Relaxed structures: YAlO3

Films of YAlO3 with (001) faces were cut to different thicknesses. Each has the bulk's composition, and bare surfaces. The in-plane lattice was held at the bulk's, and all atoms relaxed.

The (001) surface of YAlO3 (Pnma), 5.2 Å film, relaxed in HSE06:
20
Lattice="5.3278 0 0 0 7.3602 0 0 0 17.6953" pbc="T T F"
O 1.428 0 6.644
O 1.428 3.68 6.644
Y 2.444 1.84 7.351
Y 2.444 5.52 7.351
Al 0.169 0 7.905
Al 0.169 3.68 7.905
O 3.707 0 8.036
O 3.707 3.68 8.036
O 0.243 1.84 8.071
O 0.243 5.52 8.071
O 2.907 1.84 9.624
O 2.907 5.52 9.624
O 1.043 0 9.66
O 1.043 3.68 9.66
Al 2.833 0 9.79
Al 2.833 3.68 9.79
Y 5.108 1.84 10.344
Y 5.108 5.52 10.344
O 4.092 0 11.051
O 4.092 3.68 11.051

The (001) surface of YAlO3 (Pnma), 5.2 Å film, relaxed in PBEsol:
20
Lattice="5.3293 0 0 0 7.3638 0 0 0 17.6953" pbc="T T F"
O 1.432 0 6.64
O 1.432 3.682 6.64
Y 2.441 1.841 7.352
Y 2.441 5.523 7.352
Al 0.168 0 7.906
Al 0.168 3.682 7.906
O 3.704 0 8.023
O 3.704 3.682 8.023
O 0.249 1.841 8.08
O 0.249 5.523 8.08
O 2.914 1.841 9.616
O 2.913 5.523 9.615
O 1.039 0 9.672
O 1.039 3.682 9.672
Al 2.833 0 9.789
Al 2.833 3.682 9.789
Y 5.105 1.841 10.343
Y 5.105 5.523 10.343
O 4.097 0 11.056
O 4.097 3.682 11.056

The (001) surface of YAlO3 (Pnma), 5.2 Å film, relaxed in r2SCAN:
20
Lattice="5.3258 0 0 0 7.3777 0 0 0 17.6953" pbc="T T F"
O 1.428 0 6.635
O 1.428 3.689 6.635
Y 2.45 1.844 7.345
Y 2.45 5.533 7.345
Al 0.168 0 7.9
Al 0.168 3.689 7.9
O 3.706 0 8.048
O 3.706 3.689 8.048
O 0.237 1.844 8.06
O 0.237 5.533 8.06
O 1.043 0 9.647
O 2.9 1.844 9.635
O 1.043 3.689 9.647
O 2.9 5.533 9.635
Al 2.831 0 9.795
Al 2.831 3.689 9.795
Y 5.113 1.844 10.35
Y 5.113 5.533 10.35
O 4.091 0 11.06
O 4.091 3.689 11.06

The (001) surface of YAlO3 (Pnma), 7.7 Å film, relaxed in HSE06:
30
Lattice="5.3278 0 0 0 7.3602 0 0 0 20.2764" pbc="T T F"
O 1.707 0.135 6.621
O 1.707 3.545 6.621
O 4.898 1.84 7.287
Y 2.491 5.52 7.296
O 0.291 5.52 7.55
Al 0.176 0.123 7.589
Y 2.701 1.84 7.639
Al 0.176 3.557 7.589
O 3.812 3.962 8.478
O 3.812 7.078 8.478
O 1.1 0.331 9.154
O 1.1 3.349 9.154
Y 5.229 5.52 9.784
Al 2.664 0 10.138
O 3.112 1.84 10.121
Al 2.664 3.68 10.138
O 2.216 5.52 10.155
Y 0.099 1.84 10.492
O 4.228 4.011 11.122
O 4.228 7.029 11.122
O 1.516 0.282 11.798
O 1.516 3.398 11.798
Y 2.626 5.52 12.637
O 5.037 1.84 12.726
Al 5.152 3.804 12.688
Al 5.152 7.237 12.688
Y 2.836 1.84 12.981
O 0.429 5.52 12.989
O 3.621 3.815 13.656
O 3.621 7.225 13.656

The (001) surface of YAlO3 (Pnma), 7.7 Å film, relaxed in PBEsol:
30
Lattice="5.3293 0 0 0 7.3638 0 0 0 20.2764" pbc="T T F"
O 1.718 0.135 6.627
O 1.718 3.547 6.627
O 4.881 1.841 7.278
Y 2.487 5.523 7.322
O 0.283 5.523 7.545
Al 0.168 0.124 7.581
Al 0.168 3.558 7.581
Y 2.689 1.841 7.657
O 3.814 3.966 8.49
O 3.814 7.079 8.49
O 1.102 0.343 9.15
O 1.102 3.339 9.15
Y 5.227 5.523 9.783
Al 2.665 0 10.138
O 3.123 1.841 10.14
Al 2.665 3.682 10.138
O 2.206 5.523 10.136
Y 0.102 1.841 10.493
O 4.228 4.025 11.126
O 4.228 7.021 11.126
O 1.515 0.285 11.786
O 1.515 3.397 11.786
Y 2.64 5.523 12.62
O 5.046 1.841 12.732
Al 5.162 3.806 12.695
Al 5.162 7.24 12.695
Y 2.842 1.841 12.954
O 0.448 5.523 12.998
O 3.611 3.816 13.65
O 3.611 7.229 13.65

The (001) surface of YAlO3 (Pnma), 7.7 Å film, relaxed in r2SCAN:
30
Lattice="5.3258 0 0 0 7.3777 0 0 0 20.2764" pbc="T T F"
O 1.704 0.134 6.612
O 1.704 3.555 6.612
O 4.899 1.844 7.291
Y 2.496 5.533 7.286
O 0.283 5.533 7.54
Al 0.17 0.121 7.584
Y 2.692 1.844 7.641
Al 0.17 3.568 7.584
O 3.811 3.967 8.483
O 3.811 7.099 8.483
O 1.102 0.328 9.147
O 1.102 3.361 9.147
Y 5.23 5.533 9.79
Al 2.663 0 10.138
O 3.103 1.844 10.125
Al 2.663 3.689 10.138
O 2.222 5.533 10.151
Y 0.096 1.844 10.486
O 4.224 4.017 11.129
O 4.224 7.05 11.129
O 1.514 0.279 11.793
O 1.514 3.41 11.793
Y 2.634 5.533 12.635
O 5.043 1.844 12.737
Al 5.156 3.809 12.693
Al 5.156 7.257 12.693
Y 2.83 1.844 12.99
O 0.426 5.533 12.985
O 3.622 3.823 13.665
O 3.622 7.244 13.665

The (001) surface of YAlO3 (Pnma), 10.3 Å film, relaxed in HSE06:
40
Lattice="5.3278 0 0 0 7.3602 0 0 0 22.8575" pbc="T T F"
O 1.748 0.07 6.662
O 1.748 3.61 6.662
O 5.079 5.52 7.016
Y 2.769 5.52 7.25
Y 2.783 1.84 7.482
O 5.113 1.84 7.622
Al 0.193 3.765 7.595
Al 0.193 7.276 7.595
O 3.784 3.944 8.579
O 3.784 7.096 8.579
O 1.023 3.972 9.174
O 1.023 7.068 9.174
O 2.462 1.84 9.655
Al 2.625 3.682 10.117
Y 4.996 5.52 10.093
Al 2.625 7.358 10.117
Y 0.207 1.84 10.167
O 2.771 5.52 10.567
O 4.176 0.356 11.19
O 4.176 3.324 11.19
O 1.512 0.356 11.668
O 1.512 3.324 11.668
O 0.107 5.52 12.29
Y 2.871 1.84 12.691
Al 5.289 3.682 12.74
Al 5.289 7.358 12.74
Y 2.332 5.52 12.765
O 5.126 1.84 13.202
O 3.687 3.972 13.684
O 3.687 7.068 13.684
O 1.12 3.944 14.279
O 1.12 7.096 14.279
O 2.449 1.84 15.235
Al 2.857 3.765 15.263
Al 2.857 7.276 15.263
Y 0.12 1.84 15.375
Y 0.105 5.52 15.608
O 2.415 5.52 15.842
O 4.412 0.07 16.195
O 4.412 3.61 16.195

The (001) surface of YAlO3 (Pnma), 10.3 Å film, relaxed in PBEsol:
40
Lattice="5.3293 0 0 0 7.3638 0 0 0 22.8575" pbc="T T F"
O 1.76 0.071 6.667
O 1.76 3.611 6.667
O 5.066 5.523 7
Y 2.773 5.523 7.258
Y 2.788 1.841 7.485
O 5.111 1.841 7.627
Al 0.19 3.768 7.592
Al 0.19 7.278 7.592
O 3.789 3.951 8.587
O 3.789 7.095 8.587
O 1.022 3.982 9.178
O 1.022 7.064 9.178
O 2.458 1.841 9.647
Al 2.625 3.683 10.121
Y 4.994 5.523 10.091
Al 2.625 7.362 10.121
Y 0.206 1.841 10.162
O 2.773 5.523 10.576
O 4.176 0.365 11.192
O 4.176 3.316 11.192
O 1.511 0.365 11.665
O 1.511 3.316 11.665
O 0.108 5.523 12.281
Y 2.871 1.841 12.696
Al 5.29 3.683 12.737
Al 5.29 7.362 12.737
Y 2.329 5.523 12.767
O 5.123 1.841 13.211
O 3.687 3.982 13.68
O 3.687 7.064 13.68
O 1.124 3.951 14.271
O 1.124 7.095 14.271
O 2.446 1.841 15.231
Al 2.855 3.768 15.266
Al 2.855 7.278 15.266
Y 0.124 1.841 15.372
Y 0.108 5.523 15.599
O 2.401 5.523 15.858
O 4.425 0.071 16.19
O 4.425 3.611 16.19

The (001) surface of YAlO3 (Pnma), 10.3 Å film, relaxed in r2SCAN:
40
Lattice="5.3258 0 0 0 7.3777 0 0 0 22.8575" pbc="T T F"
O 1.742 0.07 6.648
O 1.742 3.618 6.648
O 5.077 5.533 7.018
Y 2.748 5.533 7.26
Y 2.774 1.844 7.472
O 5.122 1.844 7.622
Al 0.186 3.774 7.586
Al 0.186 7.293 7.586
O 3.79 3.945 8.579
O 3.79 7.122 8.579
O 1.036 3.985 9.158
O 1.036 7.081 9.158
O 2.466 1.844 9.658
Al 2.627 0 10.116
Al 2.627 3.689 10.116
Y 5.007 5.533 10.094
Y 0.193 1.844 10.152
O 2.768 5.533 10.557
O 4.173 0.351 11.195
O 4.173 3.338 11.195
O 1.51 0.351 11.663
O 1.51 3.338 11.663
O 0.105 5.533 12.301
Al 5.29 0 12.742
Y 2.855 1.844 12.706
Al 5.29 3.689 12.742
Y 2.344 5.533 12.764
O 5.129 1.844 13.199
O 3.699 3.985 13.699
O 3.699 7.081 13.699
O 1.127 3.945 14.278
O 1.127 7.122 14.278
O 2.459 1.844 15.235
Al 2.849 3.774 15.271
Al 2.849 7.293 15.271
Y 0.111 1.844 15.386
Y 0.085 5.533 15.598
O 2.414 5.533 15.84
O 4.405 0.07 16.21
O 4.405 3.618 16.21
